Relaxed structures: Na

In pure Na, a fraction x of the Na atoms was replaced by W. Every composition used one cell of 8 atoms, and the atoms and the lattice relaxed.

Na (Pm-3n), relaxed in PBE (GPAW):
{"group": "Pm-3n", "cell": {"a": 6.689}, "sites": [["Na", "2a", 0, 0, 0], ["Na", "6c", 0, 0.5, 0.25]]}

Na7W (Pm-3), relaxed in PBE (GPAW):
{"group": "Pm-3", "cell": {"a": 6.164}, "sites": [["Na", "1b", 0.5, 0.5, 0.5], ["Na", "6f", 0, 0.5, 0.236], ["W", "1a", 0, 0, 0]]}

W (Pm-3n), relaxed in PBE (GPAW):
{"group": "Pm-3n", "cell": {"a": 5.077}, "sites": [["W", "2a", 0, 0, 0], ["W", "6c", 0, 0.5, 0.25]]}
